Relaxed structures: Ti2As

In Ti2As, one As atom in 8 was replaced by Ga or Sn. All runs used one cell of 24 atoms, in which the atoms and the lattice relaxed.

Ti2As (Pnma), relaxed in r2SCAN+SOC (our DFT code):
{"group": "Pnma", "cell": {"a": 6.621, "b": 3.521, "c": 8.203}, "sites": [["As", "4c", 0.2457, 0.25, 0.8627], ["Ti", "4c", 0.0483, 0.25, 0.1702], ["Ti", "4c", 0.1349, 0.25, 0.5629]]}

Ti2As (Pnma), relaxed in r2SCAN-L (VASP):
{"group": "Pnma", "cell": {"a": 6.634, "b": 3.525, "c": 8.218}, "sites": [["As", "4c", 0.2458, 0.25, 0.8624], ["Ti", "4c", 0.0481, 0.25, 0.1698], ["Ti", "4c", 0.1351, 0.25, 0.5629]]}

Ti2As (Pnma), relaxed in HSE06 (our DFT code):
{"group": "Pnma", "cell": {"a": 6.577, "b": 3.504, "c": 8.171}, "sites": [["As", "4c", 0.2455, 0.25, 0.8642], ["Ti", "4c", 0.0489, 0.25, 0.1712], ["Ti", "4c", 0.1351, 0.25, 0.5639]]}

Ga substituting for As in Ti2As (Pnma), 1 in 8, relaxed in r2SCAN (our DFT code):
24
Lattice="0 -7.0686 0 6.639 -3.5343 0.0059 0.0073 3.5343 8.1916" pbc="T T T"
Ti 4.204 -6.185 0.519
Ti 4.202 -2.651 0.523
As 1.631 -6.185 1.118
As 1.614 -2.651 1.12
Ti 6.319 -7.965 1.388
Ti 6.319 -4.405 1.388
Ti 2.985 -4.403 2.703
Ti 2.985 -0.899 2.703
Ga 4.925 -6.185 2.986
As 4.951 -2.651 2.974
Ti 0.886 -2.651 3.583
Ti 0.907 0.884 3.575
Ti 5.77 -7.984 4.625
Ti 5.77 -4.386 4.625
As 1.708 -4.423 5.219
As 1.708 -0.878 5.219
Ti 3.664 -6.185 5.491
Ti 3.648 -2.651 5.495
Ti 0.335 -2.651 6.801
Ti 0.327 0.884 6.804
As 5.017 -4.423 7.079
As 5.017 -0.879 7.079
Ti 2.431 -4.422 7.677
Ti 2.431 -0.88 7.677

Ga substituting for As in Ti2As (Pnma), 1 in 8, relaxed in PBEsol (our DFT code):
24
Lattice="0 -6.9731 0 6.5918 -3.4866 0.008 0.0099 3.4866 8.1478" pbc="T T T"
Ti 4.178 -6.101 0.524
Ti 4.17 -2.615 0.528
As 1.624 -6.101 1.113
As 1.596 -2.615 1.11
Ti 6.275 -7.863 1.379
Ti 6.275 -4.34 1.379
Ti 2.955 -4.338 2.683
Ti 2.955 -0.891 2.683
Ga 4.885 -6.101 2.973
As 4.913 -2.615 2.962
Ti 0.897 0.872 3.55
Ti 0.879 -2.615 3.561
Ti 5.733 -7.875 4.611
Ti 5.733 -4.328 4.611
As 1.7 -4.364 5.19
As 1.7 -0.866 5.19
Ti 3.644 -6.101 5.473
Ti 3.627 -2.615 5.47
Ti 0.336 -2.615 6.763
Ti 0.329 0.872 6.765
As 4.988 -4.363 7.045
As 4.988 -0.867 7.045
Ti 2.42 -4.36 7.631
Ti 2.42 -0.87 7.631

Ga substituting for As in Ti2As (Pnma), 1 in 8, relaxed in r2SCAN+SOC (our DFT code):
24
Lattice="0 -7.0686 0 6.6404 -3.5343 0.006 0.0075 3.5343 8.1914" pbc="T T T"
Ti 4.205 -6.185 0.519
Ti 4.203 -2.651 0.523
As 1.632 -6.185 1.118
As 1.615 -2.651 1.12
Ti 6.321 -7.965 1.388
Ti 6.321 -4.405 1.388
Ti 2.986 -4.403 2.702
Ti 2.986 -0.899 2.702
Ga 4.926 -6.185 2.986
As 4.952 -2.651 2.974
Ti 0.887 -2.651 3.583
Ti 0.907 0.884 3.575
Ti 5.771 -7.983 4.625
Ti 5.771 -4.387 4.625
As 1.708 -4.423 5.219
As 1.708 -0.879 5.219
Ti 3.664 -6.185 5.491
Ti 3.649 -2.651 5.495
Ti 0.335 -2.651 6.801
Ti 0.327 0.884 6.803
As 5.018 -4.423 7.079
As 5.018 -0.879 7.079
Ti 2.432 -4.422 7.677
Ti 2.432 -0.88 7.677

Ga substituting for As in Ti2As (Pnma), 1 in 8, relaxed in r2SCAN-L (VASP):
24
Lattice="0 -7.079 0 6.649 -3.5395 0.0061 0.0075 3.5395 8.2039" pbc="T T T"
Ti 4.213 -6.194 0.521
Ti 4.211 -2.655 0.523
As 1.632 -6.194 1.122
As 1.618 -2.655 1.124
Ti 6.328 -7.973 1.39
Ti 6.328 -4.415 1.39
Ti 2.992 -4.411 2.71
Ti 2.992 -0.898 2.71
Ga 4.93 -6.194 2.991
As 4.957 -2.655 2.976
Ti 0.888 -2.655 3.588
Ti 0.909 0.885 3.58
Ti 5.777 -7.994 4.631
Ti 5.777 -4.394 4.631
As 1.711 -4.429 5.228
As 1.711 -0.88 5.228
Ti 3.67 -6.194 5.493
Ti 3.653 -2.655 5.499
Ti 0.335 -2.655 6.814
Ti 0.327 0.885 6.817
As 5.026 -4.429 7.087
As 5.026 -0.88 7.087
Ti 2.434 -4.427 7.688
Ti 2.434 -0.882 7.688

Ga substituting for As in Ti2As (Pnma), 1 in 8, relaxed in HSE06 (our DFT code):
24
Lattice="0 -7.0368 0 6.6077 -3.5184 0.004 0.0049 3.5184 8.1566" pbc="T T T"
Ti 4.181 -6.157 0.515
Ti 4.18 -2.639 0.528
As 1.624 -6.157 1.102
As 1.604 -2.639 1.107
Ti 6.29 -7.936 1.377
Ti 6.29 -4.378 1.377
Ti 2.963 -4.375 2.689
Ti 2.963 -0.903 2.689
Ga 4.896 -6.157 2.978
As 4.93 -2.639 2.97
Ti 0.882 -2.639 3.561
Ti 0.904 0.88 3.551
Ti 5.745 -7.956 4.615
Ti 5.745 -4.358 4.615
As 1.699 -4.406 5.188
As 1.699 -0.872 5.188
Ti 3.649 -6.157 5.472
Ti 3.634 -2.639 5.48
Ti 0.337 -2.639 6.762
Ti 0.326 0.88 6.775
As 4.989 -4.407 7.055
As 4.989 -0.871 7.055
Ti 2.416 -4.405 7.638
Ti 2.416 -0.873 7.638

Sn substituting for As in Ti2As (Pnma), 1 in 8, relaxed in r2SCAN (our DFT code):
24
Lattice="0 -7.1106 0 6.6701 -3.5553 0.0412 0.0509 3.5553 8.2608" pbc="T T T"
Ti 4.203 -6.222 0.484
Ti 4.215 -2.666 0.555
As 1.654 -6.222 1.123
As 1.596 -2.666 1.129
Ti 6.367 -8.046 1.389
Ti 6.367 -4.397 1.389
Ti 2.955 -4.355 2.708
Ti 2.955 -0.978 2.708
As 5.012 -2.666 3.018
Sn 4.935 -6.222 3.057
Ti 0.954 -2.666 3.649
Ti 0.965 0.889 3.607
Ti 5.856 -8.097 4.732
Ti 5.856 -4.347 4.732
As 1.759 -4.453 5.277
As 1.759 -0.88 5.277
Ti 3.701 -6.222 5.64
Ti 3.695 -2.666 5.587
Ti 0.382 -2.666 6.865
Ti 0.357 0.889 6.861
As 5.079 -4.457 7.17
As 5.079 -0.875 7.17
Ti 2.477 -4.461 7.748
Ti 2.477 -0.872 7.748

Sn substituting for As in Ti2As (Pnma), 1 in 8, relaxed in PBEsol (our DFT code):
24
Lattice="0 -7.021 0 6.6201 -3.5105 0.0385 0.0476 3.5105 8.2094" pbc="T T T"
Ti 4.174 -6.143 0.482
Ti 4.181 -2.633 0.554
As 1.644 -6.143 1.118
As 1.578 -2.633 1.12
Ti 6.319 -7.949 1.377
Ti 6.319 -4.338 1.377
Ti 2.926 -4.3 2.688
Ti 2.926 -0.965 2.688
Sn 4.895 -6.143 3.034
As 4.969 -2.633 2.996
Ti 0.943 -2.633 3.624
Ti 0.949 0.878 3.58
Ti 5.813 -7.995 4.706
Ti 5.813 -4.292 4.706
As 1.746 -4.399 5.245
As 1.746 -0.867 5.245
Ti 3.677 -6.143 5.607
Ti 3.666 -2.633 5.551
Ti 0.377 -2.633 6.819
Ti 0.352 0.878 6.818
As 5.042 -4.402 7.124
As 5.042 -0.864 7.124
Ti 2.458 -4.404 7.697
Ti 2.458 -0.862 7.697

Sn substituting for As in Ti2As (Pnma), 1 in 8, relaxed in r2SCAN+SOC (our DFT code):
24
Lattice="0 -7.1121 0 6.6694 -3.5561 0.0407 0.0503 3.5561 8.259" pbc="T T T"
Ti 4.203 -6.223 0.484
Ti 4.215 -2.667 0.554
As 1.653 -6.223 1.123
As 1.596 -2.667 1.129
Ti 6.366 -8.047 1.388
Ti 6.366 -4.399 1.388
Ti 2.956 -4.356 2.707
Ti 2.956 -0.978 2.707
As 5.011 -2.667 3.017
Sn 4.934 -6.223 3.056
Ti 0.954 -2.667 3.648
Ti 0.964 0.889 3.607
Ti 5.855 -8.099 4.73
Ti 5.855 -4.348 4.73
As 1.758 -4.454 5.276
As 1.758 -0.88 5.276
Ti 3.7 -6.223 5.64
Ti 3.694 -2.667 5.586
Ti 0.38 -2.667 6.864
Ti 0.356 0.889 6.859
As 5.078 -4.458 7.167
As 5.078 -0.876 7.167
Ti 2.476 -4.461 7.747
Ti 2.476 -0.873 7.747

Sn substituting for As in Ti2As (Pnma), 1 in 8, relaxed in r2SCAN-L (VASP):
24
Lattice="0 -7.1224 0 6.6801 -3.5612 0.0439 0.0542 3.5612 8.2744" pbc="T T T"
Ti 4.211 -6.232 0.488
Ti 4.223 -2.671 0.558
As 1.655 -6.232 1.127
As 1.595 -2.671 1.131
Ti 6.375 -8.059 1.394
Ti 6.375 -4.406 1.394
Ti 2.96 -4.361 2.708
Ti 2.96 -0.981 2.708
As 5.019 -2.671 3.025
Sn 4.94 -6.232 3.066
Ti 0.969 0.89 3.613
Ti 0.955 -2.671 3.654
Ti 5.867 -8.111 4.743
Ti 5.867 -4.353 4.743
As 1.766 -4.46 5.286
As 1.766 -0.881 5.286
Ti 3.703 -2.671 5.599
Ti 3.712 -6.232 5.653
Ti 0.386 -2.671 6.88
Ti 0.36 0.89 6.876
As 5.092 -4.465 7.183
As 5.092 -0.877 7.183
Ti 2.482 -4.467 7.762
Ti 2.482 -0.874 7.762

Sn substituting for As in Ti2As (Pnma), 1 in 8, relaxed in HSE06 (our DFT code):
24
Lattice="0 -7.0796 0 6.6297 -3.5398 0.0503 0.0622 3.5398 8.224" pbc="T T T"
Ti 4.175 -6.195 0.493
Ti 4.188 -2.655 0.569
As 1.64 -6.195 1.107
As 1.584 -2.655 1.119
Ti 6.325 -8.013 1.39
Ti 6.325 -4.376 1.39
Ti 2.936 -4.333 2.694
Ti 2.936 -0.976 2.694
As 4.989 -2.655 3.023
Sn 4.906 -6.195 3.058
Ti 0.957 -2.655 3.631
Ti 0.968 0.885 3.587
Ti 5.828 -8.061 4.724
Ti 5.828 -4.328 4.724
As 1.758 -4.435 5.246
As 1.758 -0.875 5.246
Ti 3.689 -6.195 5.629
Ti 3.686 -2.655 5.579
Ti 0.395 -2.655 6.829
Ti 0.368 0.885 6.833
As 5.059 -4.44 7.154
As 5.059 -0.869 7.154
Ti 2.473 -4.443 7.71
Ti 2.473 -0.867 7.71
